Relaxed structures: KScBi2O6

The Sc and Bi atoms of KScBi2O6 were arranged in different patterns on the sites that they share. All patterns used one cell of 20 atoms with 6 of these sites, and the atoms and the lattice relaxed.

KScBi2O6 (R3), R3 order with 100% unlike pairs, relaxed in HSE06 (VASP):
{"group": "R3", "cell": {"a": 5.682, "c": 16.069}, "sites": [["Bi", "3a", 0, 0, 0.2104], ["Bi", "3a", 0, 0, 0.7276], ["K", "3a", 0, 0, 0.9875], ["O", "9b", 0.0052, 0.3118, 0.1308], ["O", "9b", 0.1091, 0.7574, 0.2762], ["Sc", "3a", 0, 0, 0.5226]]}

KScBi2O6 (R3), R3 order with 100% unlike pairs, relaxed in PBEsol (Quantum ESPRESSO):
{"group": "R3", "cell": {"a": 5.707, "c": 15.835}, "sites": [["Bi", "3a", 0, 0, 0.2114], ["Bi", "3a", 0, 0, 0.7257], ["K", "3a", 0, 0, 0.9874], ["O", "9b", 0.0157, 0.365, 0.7961], ["O", "9b", 0.1113, 0.7525, 0.2787], ["Sc", "3a", 0, 0, 0.52]]}

KScBi2O6 (R3), R3 order with 100% unlike pairs, relaxed in r2SCAN (VASP):
{"group": "R3", "cell": {"a": 5.717, "c": 15.931}, "sites": [["Bi", "3a", 0, 0, 0.2742], ["Bi", "3a", 0, 0, 0.7889], ["K", "3a", 0, 0, 0.0129], ["O", "9b", 0.0216, 0.5768, 0.0551], ["O", "9b", 0.0307, 0.3522, 0.5368], ["Sc", "3a", 0, 0, 0.4795]]}

KScBi2O6 (R3), R3 order with 50% unlike pairs, relaxed in HSE06 (VASP):
{"group": "R3", "cell": {"a": 5.761, "c": 30.704}, "sites": [["Bi", "3a", 0, 0, 0.103], ["Bi", "3a", 0, 0, 0.2643], ["Bi", "3a", 0, 0, 0.7514], ["Bi", "3a", 0, 0, 0.8631], ["K", "3a", 0, 0, 0.4871], ["K", "3a", 0, 0, 0.9913], ["O", "9b", 0.0029, 0.5829, 0.7306], ["O", "9b", 0.0215, 0.4571, 0.9772], ["O", "9b", 0.0215, 0.4605, 0.4708], ["O", "9b", 0.0223, 0.685, 0.233], ["Sc", "3a", 0, 0, 0.363], ["Sc", "3a", 0, 0, 0.6111]]}

KScBi2O6 (R3), R3 order with 50% unlike pairs, relaxed in PBEsol (Quantum ESPRESSO):
{"group": "R3", "cell": {"a": 5.769, "c": 30.411}, "sites": [["Bi", "3a", 0, 0, 0.1372], ["Bi", "3a", 0, 0, 0.2509], ["Bi", "3a", 0, 0, 0.7364], ["Bi", "3a", 0, 0, 0.8961], ["K", "3a", 0, 0, 0.009], ["K", "3a", 0, 0, 0.5113], ["O", "9b", 0.0143, 0.6497, 0.1009], ["O", "9b", 0.08, 0.7446, 0.6035], ["O", "9b", 0.1208, 0.3598, 0.862], ["O", "9b", 0.1228, 0.3521, 0.355], ["Sc", "3a", 0, 0, 0.3884], ["Sc", "3a", 0, 0, 0.6372]]}

KScBi2O6 (R3), R3 order with 50% unlike pairs, relaxed in r2SCAN (VASP):
{"group": "R3", "cell": {"a": 5.787, "c": 30.535}, "sites": [["Bi", "3a", 0, 0, 0.1038], ["Bi", "3a", 0, 0, 0.2638], ["Bi", "3a", 0, 0, 0.7499], ["Bi", "3a", 0, 0, 0.8628], ["K", "3a", 0, 0, 0.4879], ["K", "3a", 0, 0, 0.991], ["O", "9b", 0.0028, 0.5856, 0.7305], ["O", "9b", 0.0203, 0.4565, 0.9779], ["O", "9b", 0.0249, 0.4583, 0.4712], ["O", "9b", 0.0295, 0.6864, 0.2323], ["Sc", "3a", 0, 0, 0.3629], ["Sc", "3a", 0, 0, 0.611]]}

KScBi2O6 (R3), R3 order with 38% unlike pairs, relaxed in HSE06 (VASP):
{"group": "R3", "cell": {"a": 5.751, "c": 30.546}, "sites": [["Bi", "3a", 0, 0, 0.397], ["Bi", "3a", 0, 0, 0.6358], ["Bi", "3a", 0, 0, 0.7482], ["Bi", "3a", 0, 0, 0.8909], ["K", "3a", 0, 0, 0.0135], ["K", "3a", 0, 0, 0.509], ["O", "9b", 0.0066, 0.6979, 0.9325], ["O", "9b", 0.0873, 0.752, 0.1029], ["O", "9b", 0.1224, 0.3561, 0.8564], ["O", "9b", 0.1291, 0.3537, 0.362], ["Sc", "3a", 0, 0, 0.1377], ["Sc", "3a", 0, 0, 0.2372]]}

KScBi2O6 (R3), R3 order with 38% unlike pairs, relaxed in PBEsol (Quantum ESPRESSO):
{"group": "R3", "cell": {"a": 5.768, "c": 30.273}, "sites": [["Bi", "3a", 0, 0, 0.1093], ["Bi", "3a", 0, 0, 0.2498], ["Bi", "3a", 0, 0, 0.364], ["Bi", "3a", 0, 0, 0.604], ["K", "3a", 0, 0, 0.4911], ["K", "3a", 0, 0, 0.987], ["O", "9b", 0.0007, 0.5866, 0.23], ["O", "9b", 0.0254, 0.4571, 0.9721], ["O", "9b", 0.0283, 0.4551, 0.4777], ["O", "9b", 0.0336, 0.6816, 0.7334], ["Sc", "3a", 0, 0, 0.7624], ["Sc", "3a", 0, 0, 0.8622]]}

KScBi2O6 (R3), R3 order with 38% unlike pairs, relaxed in r2SCAN (VASP):
{"group": "R3", "cell": {"a": 5.782, "c": 30.4}, "sites": [["Bi", "3a", 0, 0, 0.3962], ["Bi", "3a", 0, 0, 0.6361], ["Bi", "3a", 0, 0, 0.7495], ["Bi", "3a", 0, 0, 0.8909], ["K", "3a", 0, 0, 0.0133], ["K", "3a", 0, 0, 0.5091], ["O", "9b", 0.0124, 0.7008, 0.9332], ["O", "9b", 0.0847, 0.7498, 0.1029], ["O", "9b", 0.1218, 0.3578, 0.8558], ["O", "9b", 0.1275, 0.3569, 0.3615], ["Sc", "3a", 0, 0, 0.1378], ["Sc", "3a", 0, 0, 0.2377]]}

KScBi2O6 (R3), R3 order with 25% unlike pairs, relaxed in HSE06 (VASP):
{"group": "R3", "cell": {"a": 5.811, "c": 14.622}, "sites": [["Bi", "3a", 0, 0, 0.4915], ["Bi", "3a", 0, 0, 0.7873], ["K", "3a", 0, 0, 0.0264], ["O", "9b", 0.0028, 0.4256, 0.5355], ["O", "9b", 0.0238, 0.5539, 0.0488], ["Sc", "3a", 0, 0, 0.2729]]}

KScBi2O6 (R3), R3 order with 25% unlike pairs, relaxed in PBEsol (Quantum ESPRESSO):
{"group": "R3", "cell": {"a": 5.819, "c": 14.485}, "sites": [["Bi", "3a", 0, 0, 0.4954], ["Bi", "3a", 0, 0, 0.7854], ["K", "3a", 0, 0, 0.0265], ["O", "9b", 0.0011, 0.4165, 0.5366], ["O", "9b", 0.0271, 0.5631, 0.0467], ["Sc", "3a", 0, 0, 0.2738]]}

KScBi2O6 (R3), R3 order with 25% unlike pairs, relaxed in r2SCAN (VASP):
{"group": "R3", "cell": {"a": 5.837, "c": 14.571}, "sites": [["Bi", "3a", 0, 0, 0.4938], ["Bi", "3a", 0, 0, 0.7862], ["K", "3a", 0, 0, 0.0268], ["O", "9b", 0.0023, 0.4216, 0.5358], ["O", "9b", 0.0255, 0.5583, 0.0477], ["Sc", "3a", 0, 0, 0.2736]]}
